Relaxed structures: SnGeO4

Films of SnGeO4 with (100) faces were cut to different thicknesses. Each has the bulk's composition, and bare surfaces. The in-plane lattice was held at the bulk's, and all atoms relaxed.

The (100) surface of SnGeO4 (I-4m2), 3.9 Å film, relaxed in PBEsol (VASP):
12
Lattice="3.8756 0 0 0 9.7242 0 0 0 14.9381" pbc="T T F"
O 1.937 3.027 6.219
O 3.875 8.865 6.223
O 3.875 5.5 6.474
Sn 1.937 4.894 6.911
O 1.937 6.905 6.943
Ge 3.875 7.275 7.02
Ge 1.937 2.413 7.918
Sn 3.875 0.032 8.027
O 3.875 2.043 7.995
O 1.937 0.638 8.464
O 1.937 4.003 8.715
O 3.875 7.889 8.719

The (100) surface of SnGeO4 (I-4m2), 5.8 Å film, relaxed in r2SCAN (VASP):
18
Lattice="3.8636 0 0 0 9.6852 0 0 0 16.8761" pbc="T T F"
O 3.863 5.458 5.93
O 1.931 6.904 6.443
Sn 1.931 4.851 6.457
O 1.931 2.906 6.552
O 3.863 8.908 6.746
Ge 3.863 7.174 6.786
Sn 3.863 0.274 8.438
O 1.931 0.776 8.438
O 3.863 2.313 8.438
Ge 1.931 2.665 8.438
O 1.931 4.572 8.438
O 3.863 6.585 8.438
Ge 3.863 7.174 10.09
O 3.863 8.908 10.13
O 1.931 2.906 10.324
Sn 1.931 4.851 10.419
O 1.931 6.904 10.433
O 3.863 5.458 10.946

The (100) surface of SnGeO4 (I-4m2), 5.8 Å film, relaxed in PBEsol (VASP):
18
Lattice="3.8756 0 0 0 9.7242 0 0 0 16.8761" pbc="T T F"
O 0 5.494 5.91
O 1.938 6.934 6.439
O 1.937 2.927 6.544
Sn 1.938 4.878 6.456
O 0 8.94 6.739
Ge 0 7.199 6.791
Sn 3.875 0.267 8.438
O 1.937 0.783 8.438
O 3.875 2.307 8.438
Ge 1.937 2.679 8.438
O 1.937 4.589 8.438
O 3.875 6.581 8.438
Ge 3.874 7.199 10.085
O 3.875 8.94 10.137
O 1.937 2.927 10.332
Sn 1.937 4.878 10.421
O 1.937 6.934 10.437
O 3.875 5.494 10.966

The (100) surface of SnGeO4 (I-4m2), 7.8 Å film, relaxed in PBEsol (VASP):
24
Lattice="3.8756 0 0 0 9.7242 0 0 0 18.8142" pbc="T T F"
O 0 5.452 6.17
O 0 8.933 6.323
O 1.937 2.903 6.536
Sn 1.938 4.844 6.648
O 1.938 6.876 6.583
Ge 0 7.241 6.769
Sn 3.875 0.036 8.193
O 1.937 0.601 8.238
O 3.875 2.123 8.391
Ge 1.937 2.49 8.366
O 3.875 7.564 8.533
O 1.937 4.42 8.603
O 3.875 9.282 10.211
O 1.937 2.702 10.281
O 1.937 6.985 10.423
Ge 3.875 7.352 10.448
Sn 1.937 4.899 10.622
O 3.875 5.463 10.576
Ge 1.936 2.379 12.045
O 3.874 2.014 12.231
Sn 3.874 9.706 12.166
O 3.875 7.765 12.279
O 1.937 4.071 12.491
O 1.937 0.589 12.644
